Orthorhombic GdYFe2O6 from first principles

The starting structure is Materials Project mp-1224655.

Method
VASP relaxed the atoms and the lattice in PBE+U, with PBE PAW potentials (O, Fe_pv, Y_sv, Gd), a 520 eV cutoff, Gaussian smearing of 0.05 eV, U = 5.3 eV on Fe d, U = 6 eV on Gd f and 3×4×4 k-points along the computed cell's own vectors. The spins are collinear and spin–orbit coupling is left out, so no moment has an orbital part. An atom's moment is the part within a sphere round it, so the atoms' moments needn't add up to the cell's. In a test, such moments on V to Ni lay typically 0.2 to 0.4 μB from measured ordered moments. In a test, a search of spin orders like the one below ended with antiparallel spins for three in four known antiferromagnets, and with parallel ones for seven in eight ferromagnets.

Computing times, on virtual CPUs of a shared Intel Xeon server
Method | k-points | Work | Runs | Total CPU time
PBE+U (VASP) | 3×4×4 | 1 cell of 20 atoms, relaxed | 6 | 5.4 h
A total includes any relaxation, mostly from another method's geometry, and further runs for band edges, spin states, other properties or references, whose cells and meshes can differ.

The PBE+U formation energy is against the pure elements, each relaxed by the same method but with no U on Fe. It includes the fitted corrections of Wang et al. (2021) that the Materials Project uses: −0.687 eV for each O and −2.256 eV for each Fe. In a test on known compounds, such values lay typically 0.05 eV per atom from measured enthalpies, and over 0.18 in one case of ten. It doesn't show whether the crystal is stable against other compounds.

Structure
The crystal is orthorhombic (Pmc21). Its 20-atom cell in JSON:
{"lattice_angstrom": [[7.7305, 0.0, 0.0], [0.0, 5.3573, 0.0], [0.0, 0.0, 5.6485]], "species": ["O", "O", "O", "O", "O", "O", "O", "O", "O", "O", "O", "O", "Fe", "Fe", "Fe", "Fe", "Y", "Y", "Gd", "Gd"], "fractional": [[0.8102, 0.5544, 0.8033], [0.1898, 0.4456, 0.3033], [0.3038, 0.945, 0.1978], [0.6962, 0.055, 0.6978], [0.6962, 0.945, 0.1978], [0.3038, 0.055, 0.6978], [0.1898, 0.5544, 0.8033], [0.8102, 0.4456, 0.3033], [0.0, 0.135, 0.9574], [0.0, 0.865, 0.4574], [0.5, 0.3549, 0.0357], [0.5, 0.6451, 0.5357], [0.2476, 0.2492, 0.0008], [0.7524, 0.7508, 0.5008], [0.7524, 0.2492, 0.0008], [0.2476, 0.7508, 0.5008], [0.0, 0.2681, 0.5675], [0.0, 0.7319, 0.0675], [0.5, 0.2318, 0.4356], [0.5, 0.7682, 0.9356]]}

Spin moments in μB, in the same order of atoms:
PBE+U: 0.00 −0.01 0.01 0.01 −0.01 −0.01 0.01 0.00 0.00 0.00 0.00 0.00 4.22 4.22 −4.22 −4.22 0.00 0.00 6.84 −6.84

Results
Property | Method and value
Net spin moment of the 20-atom cell | PBE+U gives 0.00 μB
Formation energy | PBE+U gives −2.861 eV/atom
Volume | PBE+U gives 11.70 Å³ per atom

In PBE+U the state given has antiparallel spins that cancel, and a gap at the computed k-points. Its spins started with sizes of 5 μB on Fe and 7 μB on Gd. The crystal was first relaxed from a start with parallel spins, and two other patterns of signs were then tried at that geometry. The lower lay 116 meV per atom of Fe or Gd below the first state, so it was relaxed in its turn and is the one given. The first had parallel spins, with a net moment of 34.00 μB for this cell. An order that wasn't tried may lie lower. The relaxation kept the symmetry of the atoms and their starting spins. Any distortions of under 0.02 Å were then averaged out.